In3AsS3 (P21/m)

This crystal was modelled from Bi3AsS3 (P21/m) by replacing Bi by In.

The DFT code relaxed the cell in PBEsol, with the DFT code's soft PAW datasets, plane waves to 420 eV, Gaussian smearing of 0.1 eV. A copy was also relaxed with the machine-learned potential PET-MAD-S 1.6 and r2SCAN.

Computing times, on virtual CPUs of a shared AMD EPYC server
Method | k-points | One run
PBEsol | 4×8×3 | 89 s on 1 CPU
r2SCAN | 4×8×3 | 64 s on 1 CPU
HSE06 | 4×8×3 | 1.8 min on 6 CPUs
HISS+SOC | 4×8×3 | 6.6 min on 16 CPUs
PET-MAD-S 1.6 | n/a | under 1 s on 1 CPU
One run is the wall time to compute the 14-atom cell from scratch, at fixed geometry with those k-points, plus any analysis of its bands, orbitals and charges, which differs between methods.

The formation energy's elemental references include the S8 molecule. The density of states is a broadened average over interpolated bands, and can be 20% or more from the value at the Fermi level itself.

The crystal is monoclinic (P21/m). Its primitive cell in POSCAR format:
In3AsS3
1.0
7.8702 0 0.142
0 3.8035 0
-0.4262 0 10.6478
S As In
6 2 6
Direct
0.1108 0.75 0.1135
0.8892 0.25 0.8865
0.1176 0.75 0.6197
0.8824 0.25 0.3803
0.5678 0.75 0.1292
0.4322 0.25 0.8708
0.6344 0.75 0.6183
0.3656 0.25 0.3817
0.116 0.75 0.3548
0.884 0.25 0.6452
0.629 0.75 0.3665
0.371 0.25 0.6335
0.6748 0.75 0.9008
0.3252 0.25 0.0992

Formation energy (eV/atom): PBEsol gives −0.373, PET-MAD-S 1.6 gives −0.523, r2SCAN gives −0.527
Volume per atom (Å³): PBEsol gives 22.78, PET-MAD-S 1.6 gives 23.15, r2SCAN gives 23.24
Bulk modulus (GPa): PBEsol gives 54, PET-MAD-S 1.6 gives 56, r2SCAN gives 55
Density of states within 0.4 eV of E_F (states/eV per atom): PBEsol gives 0.18, r2SCAN gives 0.12

It has no band gap in PBEsol, and the states at the Fermi level are mainly As p, S p and In s.

At 0 K, PBEsol finds no imaginary vibration at the zone centre.